Relaxed structures: MgI2

A uniaxial stress strained a sheet of MgI2 in its plane, at right angles to a shortest lattice vector. Positive strain is tensile. The atoms and the rest of the lattice relaxed, so that the only stress is the imposed one.

A sheet of MgI2, -1.6% uniaxial strain in its plane, at right angles to a shortest lattice vector, relaxed in PBEsol (VASP):
3
Lattice="0 4.1454 0 -3.5166 -2.0727 0 0 0 16.306" pbc="T T F"
I -2.351 0 6.476
Mg 0 0 8.153
I -1.166 2.073 9.83

A sheet of MgI2, -0.8% uniaxial strain in its plane, at right angles to a shortest lattice vector, relaxed in PBEsol (VASP):
3
Lattice="0 4.1357 0 -3.5452 -2.0679 0 0 0 16.306" pbc="T T F"
I -2.366 0 6.48
Mg 0 0 8.153
I -1.179 2.068 9.826

A sheet of MgI2, +0.8% uniaxial strain in its plane, at right angles to a shortest lattice vector, relaxed in PBEsol (VASP):
3
Lattice="0 4.1182 0 -3.6024 -2.0591 0 0 0 16.306" pbc="T T F"
I -2.4 0 6.489
Mg 0 0 8.153
I -1.203 2.059 9.817

A sheet of MgI2, +1.6% uniaxial strain in its plane, at right angles to a shortest lattice vector, relaxed in PBEsol (VASP):
3
Lattice="0 4.1103 0 -3.631 -2.0552 0 0 0 16.306" pbc="T T F"
I -2.417 0 6.494
Mg 0 0 8.153
I -1.214 2.055 9.813

A sheet of MgI2, +1.6% uniaxial strain in its plane, at right angles to a shortest lattice vector, other dimensions held, relaxed in PBEsol (VASP):
3
Lattice="0 4.1267 0 -3.631 -2.0633 0 0 0 16.306" pbc="T T F"
I -2.418 0 6.497
Mg 0 0 8.153
I -1.213 2.063 9.81
